Triclinic MgCu2SiS2TeSe from first principles

This crystal was built from MgCu2SiS2Se2 (C2) by replacing 50% of the Se by Te in an ordered pattern.

Method
We optimised the atoms and lattice with plane-wave r2SCAN in our DFT code. We then ran the hybrid HSE06 (VASP) on the result. For comparison we relaxed it with PBEsol (our DFT code).

Computing times, on virtual CPUs of a shared AMD EPYC server
Method | k-points | One run
r2SCAN (our DFT code) | 5×5×5 | 2.8 min on 1 CPU
PBEsol (our DFT code) | 5×5×5 | 1.7 min on 1 CPU
r2SCAN+D3(BJ) (our DFT code) | 5×5×5 | 98 s on 1 CPU
HSE06 (VASP) | 3×3×3 | not given
sX-LDA (VASP) | 3×3×3 | not given
One run is the wall time to compute the 8-atom cell from scratch, at fixed geometry with those k-points, plus any analysis of its bands, orbitals and charges, which differs between methods.

Spin-orbit coupling is left out of the properties listed below, though the crystal holds Te. The formation energy's elemental references include the S8 molecule.

Structure
The crystal is triclinic (P1). Its primitive cell in JSON:
{"lattice_angstrom": [[5.9969, -2.7964, -0.0081], [6.0215, 2.8484, 0.0211], [-2.5389, 0.0149, 5.0599]], "species": ["Mg", "Si", "S", "S", "Cu", "Cu", "Te", "Se"], "fractional": [[0.4623, 0.5156, 0.0034], [0.0227, 0.9726, 0.4885], [0.3579, 0.8866, 0.3916], [0.1064, 0.6436, 0.5948], [0.2676, 0.2449, 0.2966], [0.743, 0.769, 0.7167], [0.9079, 0.3617, 0.8663], [0.6523, 0.0859, 0.1421]]}

Properties
Band gap (eV): r2SCAN gives 1.47, HSE06 gives 2.14, PBEsol gives 1.03
Formation energy (eV/atom): r2SCAN gives −0.649, PBEsol gives −0.539
Volume per atom (Å³): r2SCAN gives 21.47, PBEsol gives 21.03
Mean static permittivity: r2SCAN gives 9.4

In r2SCAN the gap is direct.

Stability
At 0 K, r2SCAN finds no imaginary vibration at the zone centre. Its r2SCAN energy of mixing from MgCu2SiS2Se2 and MgCu2SiS2Te2 in the C2 structure is +7 meV/atom.